Relaxed structures: InGaSe3

Sheets with different numbers of (001) layers were taken from layered InGaSe3, stacked as in the bulk. Indices refer to the conventional cell of the ordered crystal (Cm). On the hexagonal axes of the simpler crystal in which Ga and In aren't told apart, (001) is of the type {0001}. Each sheet stands free in vacuum, and its atoms and in-plane lattice relaxed.

A sheet of InGaSe3 (R3m), 3 layers, relaxed in PBE+D3(BJ) (GPAW):
15
Lattice="3.9338 -0.0026 0 -1.9643 3.4079 0 0 0 38.4423" pbc="T T F"
Se -0.778 1.821 6.403
Ga 1.189 2.956 7.483
Se 1.187 2.954 9.848
In 1.185 0.683 11.535
Se -0.781 1.82 12.923
Se 1.194 0.688 15.959
Ga -0.772 1.825 17.038
Se -0.766 1.829 19.403
In 1.204 2.964 21.084
Se 1.203 0.693 22.474
Se 1.214 2.97 25.507
Ga 1.212 0.699 26.587
Se 1.213 0.699 28.953
In -0.753 1.836 30.647
Se 1.215 2.97 32.042
